Crystal record: CsK3Br4 (Im-3m)

CsK3Br4 was derived from TlBr (Pm-3m) by replacing Tl by K, then replacing 25% of the K by Cs in an ordered pattern.

Method
We optimised the atoms and lattice with plane-wave PBE in VASP, keeping the symmetry. We then ran the hybrid HSE06@PBE (GPAW) and r2SCAN (GPAW) on the result. For comparison we relaxed it with the machine-learned potential SevenNet-l3i5.

Computing times, on virtual CPUs of a shared server
Method | k-points | One run
PBE (VASP) | 5×5×5 | not given
r2SCAN (GPAW) | 5×5×5 | 5.5 min on 2 CPUs
HSE06@PBE (GPAW) | 3×3×3 | 2.4 min on 2 CPUs
SevenNet-l3i5 | n/a | under 1 s on 1 CPU
One run is the wall time to compute the 8-atom cell from scratch, at fixed geometry with those k-points, plus any analysis of its bands, orbitals and charges, which differs between methods.

The formation energy's elemental references include the Br2 molecule.

Structure
The crystal is cubic (Im-3m). Its primitive cell in fractional coordinates:
a, b, c = 7.195, 7.195, 7.195 Å; α, β, γ = 109.47°, 109.47°, 109.47°
Br 0.5 0 0
Br 0.5 0.5 0.5
Br 0 0 0.5
Br 0 0.5 0
Cs 0 0 0
K 0 0.5 0.5
K 0.5 0 0.5
K 0.5 0.5 0

Properties
Band gap (eV): PBE gives 3.81, HSE06@PBE gives 4.89, r2SCAN gives 4.53
Formation energy (eV/atom): PBE gives −1.757, SevenNet-l3i5 gives −1.778
Volume per atom (Å³): PBE gives 35.84, SevenNet-l3i5 gives 35.97
Mean static permittivity: PBE gives 14.7
Bulk modulus (GPa): PBE gives 15, SevenNet-l3i5 gives 15
Harmonic-mean electron mass (m_e): PBE gives 0.354, r2SCAN gives 0.367
Harmonic-mean hole mass (m_e): PBE gives 1.45, r2SCAN gives 1.47
Mean electronic permittivity: PBE gives 2.84

In PBE the gap is direct in this ordered cell; the valence edge is mainly Br p; the conduction edge is mainly Br s and K s.

Stability
At 0 K, PBE finds a vibration that is very soft or unstable. Its PBE energy of mixing from KBr and CsBr in the Pm-3m structure is +21 meV/atom.